Relaxed structures: HfZrTi2O8

In HfZrTi2O8, every Ti atom was replaced by V or Sn. Each began in the structure of HfZrTi2O8, and the atoms and the lattice relaxed within its symmetry.

HfZrSn2O8 (Pm), held on the lattice of HfZrTi2O8, relaxed in PBEsol (VASP):
{"group": "Pm", "cell": {"a": 6.131, "b": 3.852, "c": 9.335, "beta": 90.01}, "sites": [["Hf", "1b", 0.0562, 0.5, 0.6189], ["O", "1a", 0.0125, 0, 0.68], ["O", "1a", 0.1308, 0, 0.0744], ["O", "1a", 0.5071, 0, 0.3186], ["O", "1a", 0.6301, 0, 0.9233], ["O", "1b", 0.0078, 0.5, 0.8455], ["O", "1b", 0.3459, 0.5, 0.5407], ["O", "1b", 0.5108, 0.5, 0.1526], ["O", "1b", 0.8479, 0.5, 0.4632], ["Sn", "1a", 0.4478, 0, 0.0964], ["Sn", "1a", 0.947, 0, 0.9023], ["Zr", "1b", 0.5561, 0.5, 0.384]]}
